AuCuAl (F-43m)

This crystal was built from AgCuAl (F-43m; itself made from PtAl2 by substitution) by replacing Ag by Au.

How was it computed?
PBEsol: plane-wave DFT, gave the structure
SevenNet-0: machine-learned potential, relaxed for itself

Computing times, on virtual CPUs of a shared Intel Xeon (Granite Rapids) server
Method | k-points | One run
PBEsol | 11×11×11 | 15 s on 1 CPU
r2SCAN | 11×11×11 | 84 s on 1 CPU
SevenNet-0 | n/a | under 1 s on 1 CPU
One run is the wall time to compute the 3-atom cell from scratch, at fixed geometry with those k-points, plus any analysis of its bands, orbitals and charges, which differs between methods.

A machine-learned potential finds that this structure, once disturbed, distorts and gains at least 73 meV per atom. The plasma energy is the unscreened one, from the bands' slopes on the Fermi surface, which was sampled on a fine grid of its own, and not on the k-mesh. It is not the plasmon's energy, which is shifted by transitions between bands. Among metals that have been measured, Drude fits to optical data mostly come within 10% of such values for simple and noble metals. They are up to about 40% lower for transition metals and their compounds, and lower still for strongly correlated ones. Spin-orbit coupling can matter with Au: in tests on metals with 5d elements, it lowered the plasma energy by 5% typically and 17% at most. The product ρλ of resistivity and mean free path follows from the Fermi surface alone, which was sampled on a fine grid of its own, and not on the k-mesh. It assumes one mean free path λ for all electrons, and gives neither ρ nor λ by itself. The smaller it is, the less resistivity a thin film's or wire's surfaces add. As a guide to real films it is rough: among metals that have been measured, fits to resistivity against thickness match it for some, and are larger for most, at times tenfold. Spin-orbit coupling can matter with Au: in tests on W and Pt, it raised ρλ by 10 to 25%.

What does the calculation predict?
Method | Formation energy (eV/atom) | Volume per atom (Å³) | Drude plasma energy (mean over directions), in eV | Resistivity times mean free path, ρλ (mean over directions), in 10⁻¹⁶ Ω m²
PBEsol | −0.102 | 16.33 | 9.02 | 7.20
SevenNet-0 | −0.140 | 17.26 | n/a | n/a

It has no band gap in PBEsol.

What is known of its stability?
At 0 K, PBEsol finds no imaginary vibration at the zone centre, though r2SCAN in a DFT program finds almost no stiffness against one strain.

Where are the atoms?
The crystal is cubic (F-43m). Its primitive cell in JSON:
{"lattice_angstrom": [[0.0, 2.9044, 2.9044], [2.9044, 0.0, 2.9044], [2.9044, 2.9044, 0.0]], "species": ["Al", "Cu", "Au"], "fractional": [[0.25, 0.25, 0.25], [0.0, 0.0, 0.0], [0.75, 0.75, 0.75]]}